Crystal record: WTiC (P-3m1)

WTiC was derived from WMoC (P-3m1; itself made from Mo2C by substitution) by replacing Mo by Ti.

We optimised the atoms and lattice with plane-wave r2SCAN, keeping the symmetry. For comparison we relaxed it with the hybrid HSE06.

Computing times, on virtual CPUs of a shared AMD EPYC server
Method | k-points | One run
r2SCAN | 13×13×4 | 35 s on 1 CPU
r2SCAN+SOC | 13×13×4 | 84 s on 1 CPU
HSE06 | 11×11×3 | 56 s on 2 CPUs
PBEsol+DMFT (w2dynamics) | 20×20×6 | not given
One run is the wall time to compute the 6-atom cell from scratch, at fixed geometry with those k-points, plus any analysis of its bands, orbitals and charges, which differs between methods. DMFT's k-points and times are for primitive cells, which can have fewer atoms, and one run covers its bands and all the iterations of its loop.

The formation energy's elemental references include diamond-cubic C. The plasma energy is the unscreened one, from the bands' slopes on the Fermi surface, which was sampled on a fine grid of its own, and not on the k-mesh. It is not the plasmon's energy, which is shifted by transitions between bands. Among metals that have been measured, Drude fits to optical data mostly come within 10% of such values for simple and noble metals. They are up to about 40% lower for transition metals and their compounds, and lower still for strongly correlated ones. The mean over directions is a root mean square. Spin-orbit coupling can matter with W: in tests on metals with 5d elements, it lowered the plasma energy by 5% typically and 17% at most. The product ρλ of resistivity and mean free path follows from the Fermi surface alone, which was sampled on a fine grid of its own, and not on the k-mesh. It assumes one mean free path λ for all electrons, and gives neither ρ nor λ by itself. The smaller it is, the less resistivity a thin film's or wire's surfaces add. As a guide to real films it is rough: among metals that have been measured, fits to resistivity against thickness match it for some, and are larger for most, at times tenfold. The mean over directions is a harmonic one, and can be far from the value in any one direction: here the values in the basal plane and along c differ by a factor of up to 1.8. Spin-orbit coupling can matter with W: in tests on W and Pt, it raised ρλ by 10 to 25%. HSE06 tends to make a metal's bands too wide and its moments too large, so a GGA is often nearer to measurement.

The crystal is trigonal, P-3m1 (No. 164), with a = 3.021 Å, c = 9.553 Å. Its sites are C 2c (0, 0, 0.253); Ti 2d (1/3, 2/3, 0.128); W 2d (2/3, 1/3, 0.380).

Property | r2SCAN | HSE06
Formation energy (eV/atom) | −0.504 | −0.491
Volume per atom (Å³) | 12.59 | 12.43
Drude plasma energy (mean over directions), in eV | 3.48 | n/a
Resistivity times mean free path, ρλ (mean over directions), in 10⁻¹⁶ Ω m² | 13.0 | n/a

It has no band gap in r2SCAN, and the states at the Fermi level are mainly Ti d and W d. It has none in HSE06 either. Dynamical mean-field theory (PBEsol+DMFT in w2dynamics; U = 3.7 eV and J = 0.57 eV on Ti d) describes the paramagnet at 600 K. Such results depend on U and J. The paramagnet is a Fermi liquid. It has a mass enhancement of 1.1 and no large unscreened d moment.

At 0 K, PBEsol in a DFT program finds an imaginary vibration in a supercell of 300 atoms, which may only come from too few k-points.